Crystal record: NpSe (Pm-3m)

NpSe was built from NpTe (Pm-3m) by replacing Te by Se.

How was it computed?
PBEsol: plane-wave DFT (VASP), gave the structure
HSE06: hybrid DFT (our DFT code), relaxed for itself

Computing times, on virtual CPUs of a shared AMD EPYC server
Method | k-points | One run
PBEsol (VASP) | 10×10×10 | not given
MS1 (VASP) | 10×10×10 | not given
r2SCAN (VASP) | 10×10×10 | not given
HSE06 (our DFT code) | 8×8×8 | 93 s on 4 CPUs
One run is the wall time to compute the 2-atom cell from scratch, at fixed geometry with those k-points, plus any analysis of its bands, orbitals and charges, which differs between methods.

In compounds of U, Np and Pu the orbital moment opposes the spin and is usually the larger, so a spin moment doesn't compare with a measured moment. Several 5f metals to which DFT gives moments, such as δ-Pu and UAl2, really have no magnetic order. Spin-orbit coupling is strong in a 5f shell, and a method leaves it out unless its name or settings say otherwise. PBEsol: Without a Hubbard U, the 5f levels lie too near the Fermi level, and PBEsol's volumes for magnetic 5f compounds are typically 4 to 5% below the measured ones. HSE06: A partly filled 5f shell can settle in one of several states, which need not be the lowest, nor the same in every cell. HSE06 tends to make a metal's bands too wide and its moments too large, so a GGA is often nearer to measurement. Bulk NpSe was computed with parallel spins. At its relaxed geometry under PBEsol, the lower of two antiparallel starts ends about 165 meV per magnetic atom higher, and no other order was tried.

Where are the atoms?
Cubic, Pm-3m (No. 221), with a = 3.469 Å
Se 1b (1/2, 1/2, 1/2)
Np 1a (0, 0, 0)

What does the calculation predict?
Method | Formation energy (eV/atom) | Spin moment per atom (μB) | Volume per atom (Å³) | Bulk modulus (GPa)
PBEsol | −0.698 | 2.31 | 20.88 | 95
HSE06 | n/a | 2.48 | 22.86 | n/a

It has no band gap in PBEsol, and the states at the Fermi level are mainly Np f. It has none in HSE06 either. r2SCAN in the program VASP disagrees on the formation energy, giving −1.504 eV/atom. The machine-learned potential MACE-MPA-0 disagrees on the formation energy, giving −0.912 eV/atom.

What is known of its stability?
At 0 K, PBEsol finds no imaginary vibration at the zone centre.